Computed properties of YFe (P63/mmc)

This crystal was modelled from YRu (P63/mmc) by replacing Ru by Fe.

The geometry is from r2SCAN (our DFT code, 500 eV cutoff) under symmetry constraints. Values from the hybrid HSE06 (our DFT code) and PBEsol (VASP) follow a separate relaxation.

Computing times, on virtual CPUs of a shared Intel Xeon server
Method | k-points | One run
r2SCAN (our DFT code) | 9×9×7 | 35 s on 1 CPU
r2SCAN (GPAW) | 9×9×7 | not given
PBEsol (VASP) | 9×9×7 | not given
r2SCAN (our DFT code, second run) | 9×9×7 | 35 s on 1 CPU
HSE06 (our DFT code) | 7×7×6 | 67 s on 2 CPUs
RPA@r2SCAN (VASP) | n/a | not given
One run is the wall time to compute the 4-atom cell from scratch, at fixed geometry with those k-points, plus any analysis of its bands, orbitals and charges, which differs between methods. The RPA's time for a cell covers about twenty starts of its program, on the primitive cell and several k-meshes, which count as one run.

The properties listed below are for a state with no moment on Fe. HSE06 tends to make a metal's bands too wide and its moments too large, so a GGA is often nearer to measurement. The density of states is a broadened average over interpolated bands, and can be 20% or more from the value at the Fermi level itself.

The crystal is hexagonal (P63/mmc). Its primitive cell in JSON:
{"lattice_angstrom": [[4.6896, 0.0, 0.0], [-2.3448, 4.0613, 0.0], [0.0, 0.0, 4.2319]], "species": ["Y", "Y", "Fe", "Fe"], "fractional": [[0.3333, 0.6667, 0.25], [0.6667, 0.3333, 0.75], [0.0, 0.0, 0.0], [0.0, 0.0, 0.5]]}

Property | r2SCAN | HSE06 | PBEsol
Formation energy (eV/atom) | 0.330 | 0.654 | 0.041
Volume per atom (Å³) | 20.15 | 20.00 | 19.43
Bulk modulus (GPa) | n/a | 96 | n/a
Density of states at E_F (states/eV per atom) | 1.08 | 0.42 | 1.07
Shear modulus (GPa) | n/a | 47 | n/a
Debye temperature from elasticity (K) | n/a | 343 | n/a

It has no band gap in r2SCAN, and the states at the Fermi level are mainly Fe d. It has none in HSE06 either. The machine-learned potential PET-OMat-S disagrees on the shear modulus, giving 29 GPa.

At 0 K, HSE06 finds no imaginary vibration at the zone centre, though the machine-learned potential PET-OMat-S finds it unstable, with imaginary vibration in a supercell of 64 atoms (down to 62i cm⁻¹). In r2SCAN it is unstable against its elements. The RPA's numerical error is about 5 meV per atom in a crystal with a clear gap and 15 in one without, or at times three times that, so it doesn't resolve smaller differences. Its formation energies count from magnetic elements whose own energies can be 0.1 to 0.2 eV per atom off. In RPA@r2SCAN (VASP), at the r2SCAN geometry, this crystal's formation energy from the elements is 0.149 eV/atom.